Relaxed structures: As2Se3

A uniaxial stress strained As2Se3 along [001]. Positive strain is tensile. The atoms and the rest of the lattice relaxed, so that the only stress is the imposed one.

As2Se3 (C2/m), -2% uniaxial strain along [001], relaxed in PBE+D3(BJ) (VASP):
{"group": "C2/m", "cell": {"a": 13.297, "b": 3.77, "c": 9.091, "beta": 96.14}, "sites": [["As", "4i", 0.1149, 0.5, 0.4482], ["As", "4i", 0.1984, 0, 0.1379], ["Se", "4i", 0.0301, 0, 0.2879], ["Se", "4i", 0.1244, 0.5, 0.9596], ["Se", "4i", 0.2225, 0, 0.6595]]}

As2Se3 (C2/m), -1% uniaxial strain along [001], relaxed in PBE+D3(BJ) (VASP):
{"group": "C2/m", "cell": {"a": 13.264, "b": 3.759, "c": 9.183, "beta": 96.09}, "sites": [["As", "4i", 0.1149, 0.5, 0.4465], ["As", "4i", 0.1991, 0, 0.1384], ["Se", "4i", 0.03, 0, 0.2877], ["Se", "4i", 0.1245, 0.5, 0.9615], ["Se", "4i", 0.2219, 0, 0.6594]]}

As2Se3 (C2/m), +1% uniaxial strain along [001], relaxed in PBE+D3(BJ) (VASP):
{"group": "C2/m", "cell": {"a": 13.205, "b": 3.74, "c": 9.369, "beta": 96.04}, "sites": [["As", "4i", 0.115, 0.5, 0.4433], ["As", "4i", 0.2006, 0, 0.1391], ["Se", "4i", 0.03, 0, 0.2872], ["Se", "4i", 0.1246, 0.5, 0.9651], ["Se", "4i", 0.2206, 0, 0.6591]]}

As2Se3 (C2/m), +2% uniaxial strain along [001], relaxed in PBE+D3(BJ) (VASP):
{"group": "C2/m", "cell": {"a": 13.185, "b": 3.732, "c": 9.462, "beta": 95.99}, "sites": [["As", "4i", 0.1151, 0.5, 0.4414], ["As", "4i", 0.2014, 0, 0.1395], ["Se", "4i", 0.0301, 0, 0.2868], ["Se", "4i", 0.1247, 0.5, 0.967], ["Se", "4i", 0.22, 0, 0.6592]]}

As2Se3 (C2/m), +2% uniaxial strain along [001], other dimensions held, relaxed in PBE+D3(BJ) (VASP):
{"group": "C2/m", "cell": {"a": 13.237, "b": 3.749, "c": 9.462, "beta": 96.18}, "sites": [["As", "4i", 0.1157, 0.5, 0.4408], ["As", "4i", 0.2016, 0, 0.1392], ["Se", "4i", 0.0309, 0, 0.2866], ["Se", "4i", 0.1252, 0.5, 0.9668], ["Se", "4i", 0.2202, 0, 0.6593]]}
